Relaxed structures: ZrMo2O8

A uniaxial stress strained ZrMo2O8 along [010]. Positive strain is tensile. The atoms and the rest of the lattice relaxed, so that the only stress is the imposed one.

ZrMo2O8 (Pmn21), relaxed in r2SCAN+D3(BJ)-ATM:
{"group": "Pmn2_1", "cell": {"a": 5.897, "b": 7.313, "c": 9.179}, "sites": [["Mo", "2a", 0, 0.0793, 0.4016], ["Mo", "2a", 0, 0.5458, 0.6764], ["O", "2a", 0, 0.1257, 0.2118], ["O", "2a", 0, 0.2788, 0.4981], ["O", "2a", 0, 0.3476, 0.7946], ["O", "2a", 0, 0.7238, 0.7941], ["O", "4b", 0.2435, 0.9467, 0.4482], ["O", "4b", 0.2451, 0.4196, 0.073], ["Zr", "2a", 0, 0.2384, 0.0001]]}

ZrMo2O8 (Pmn21), -1% uniaxial strain along [010], relaxed in r2SCAN:
{"group": "Pmn2_1", "cell": {"a": 5.929, "b": 7.267, "c": 9.216}, "sites": [["Mo", "2a", 0, 0.0784, 0.4014], ["Mo", "2a", 0, 0.5455, 0.6758], ["O", "2a", 0, 0.1253, 0.2122], ["O", "2a", 0, 0.2788, 0.4981], ["O", "2a", 0, 0.348, 0.7955], ["O", "2a", 0, 0.7258, 0.7918], ["O", "4b", 0.2427, 0.9456, 0.4482], ["O", "4b", 0.2451, 0.4205, 0.0735], ["Zr", "2a", 0, 0.2391, 0.001]]}

ZrMo2O8 (Pmn21), -1% uniaxial strain along [010], relaxed in PBEsol:
{"group": "Pmn2_1", "cell": {"a": 5.924, "b": 7.243, "c": 9.198}, "sites": [["Mo", "2a", 0, 0.0796, 0.4024], ["Mo", "2a", 0, 0.5429, 0.6738], ["O", "2a", 0, 0.1278, 0.2129], ["O", "2a", 0, 0.2805, 0.5007], ["O", "2a", 0, 0.3459, 0.7952], ["O", "2a", 0, 0.7237, 0.7908], ["O", "4b", 0.2431, 0.9465, 0.4489], ["O", "4b", 0.2442, 0.4206, 0.0722], ["Zr", "2a", 0, 0.2391, 0.0008]]}

ZrMo2O8 (Pmn21), +1% uniaxial strain along [010], relaxed in r2SCAN:
{"group": "Pmn2_1", "cell": {"a": 5.889, "b": 7.414, "c": 9.176}, "sites": [["Mo", "2a", 0, 0.0769, 0.4013], ["Mo", "2a", 0, 0.5473, 0.6774], ["O", "2a", 0, 0.1276, 0.2119], ["O", "2a", 0, 0.2718, 0.5002], ["O", "2a", 0, 0.3517, 0.7958], ["O", "2a", 0, 0.7233, 0.7947], ["O", "4b", 0.2438, 0.9444, 0.4462], ["O", "4b", 0.2459, 0.4187, 0.0728], ["Zr", "2a", 0, 0.2388, 0.9997]]}

ZrMo2O8 (Pmn21), +1% uniaxial strain along [010], relaxed in PBEsol:
{"group": "Pmn2_1", "cell": {"a": 5.881, "b": 7.39, "c": 9.155}, "sites": [["Mo", "2a", 0, 0.0787, 0.4025], ["Mo", "2a", 0, 0.5441, 0.6752], ["O", "2a", 0, 0.1301, 0.2128], ["O", "2a", 0, 0.2745, 0.5026], ["O", "2a", 0, 0.3488, 0.7952], ["O", "2a", 0, 0.7201, 0.7938], ["O", "4b", 0.2443, 0.946, 0.4474], ["O", "4b", 0.2449, 0.4187, 0.0713], ["Zr", "2a", 0, 0.2385, 0.9995]]}

ZrMo2O8 (Pmn21), +2% uniaxial strain along [010], relaxed in r2SCAN:
{"group": "Pmn2_1", "cell": {"a": 5.873, "b": 7.487, "c": 9.159}, "sites": [["Mo", "2a", 0, 0.0752, 0.4006], ["Mo", "2a", 0, 0.5493, 0.6789], ["O", "2a", 0, 0.128, 0.2113], ["O", "2a", 0, 0.2671, 0.5008], ["O", "2a", 0, 0.3545, 0.7963], ["O", "2a", 0, 0.7235, 0.7964], ["O", "4b", 0.2443, 0.9429, 0.4446], ["O", "4b", 0.2463, 0.4177, 0.0731], ["Zr", "2a", 0, 0.2389, 0.9992]]}

ZrMo2O8 (Pmn21), +2% uniaxial strain along [010], relaxed in PBEsol:
{"group": "Pmn2_1", "cell": {"a": 5.863, "b": 7.463, "c": 9.137}, "sites": [["Mo", "2a", 0, 0.0775, 0.4021], ["Mo", "2a", 0, 0.5457, 0.6764], ["O", "2a", 0, 0.1305, 0.2123], ["O", "2a", 0, 0.2705, 0.5031], ["O", "2a", 0, 0.3511, 0.7955], ["O", "2a", 0, 0.7196, 0.7955], ["O", "4b", 0.2448, 0.945, 0.4462], ["O", "4b", 0.2453, 0.4177, 0.0714], ["Zr", "2a", 0, 0.2384, 0.9989]]}

ZrMo2O8 (Pmn21), +2% uniaxial strain along [010], relaxed in r2SCAN+D3(BJ)-ATM:
{"group": "Pmn2_1", "cell": {"a": 5.859, "b": 7.459, "c": 9.139}, "sites": [["Mo", "2a", 0, 0.0776, 0.4014], ["Mo", "2a", 0, 0.5477, 0.6781], ["O", "2a", 0, 0.1281, 0.2115], ["O", "2a", 0, 0.2714, 0.5004], ["O", "2a", 0, 0.3516, 0.795], ["O", "2a", 0, 0.7217, 0.7968], ["O", "4b", 0.2445, 0.9452, 0.4461], ["O", "4b", 0.2458, 0.418, 0.0724], ["Zr", "2a", 0, 0.2382, 0.9989]]}

ZrMo2O8 (Pmn21), +2% uniaxial strain along [010], other dimensions held, relaxed in r2SCAN:
{"group": "Pmn2_1", "cell": {"a": 5.909, "b": 7.487, "c": 9.195}, "sites": [["Mo", "2a", 0, 0.0712, 0.3991], ["Mo", "2a", 0, 0.5523, 0.6803], ["O", "2a", 0, 0.1261, 0.2105], ["O", "2a", 0, 0.262, 0.4999], ["O", "2a", 0, 0.3586, 0.7983], ["O", "2a", 0, 0.7281, 0.7957], ["O", "4b", 0.2437, 0.9392, 0.4428], ["O", "4b", 0.2471, 0.4172, 0.0748], ["Zr", "2a", 0, 0.24, 0]]}

ZrMo2O8 (Pmn21), +2% uniaxial strain along [010], other dimensions held, relaxed in PBEsol:
{"group": "Pmn2_1", "cell": {"a": 5.902, "b": 7.463, "c": 9.175}, "sites": [["Mo", "2a", 0, 0.0732, 0.4005], ["Mo", "2a", 0, 0.5487, 0.6779], ["O", "2a", 0, 0.1286, 0.2115], ["O", "2a", 0, 0.265, 0.5023], ["O", "2a", 0, 0.3554, 0.7976], ["O", "2a", 0, 0.7243, 0.7947], ["O", "4b", 0.2441, 0.941, 0.4442], ["O", "4b", 0.2461, 0.4174, 0.0732], ["Zr", "2a", 0, 0.2396, 0.9999]]}
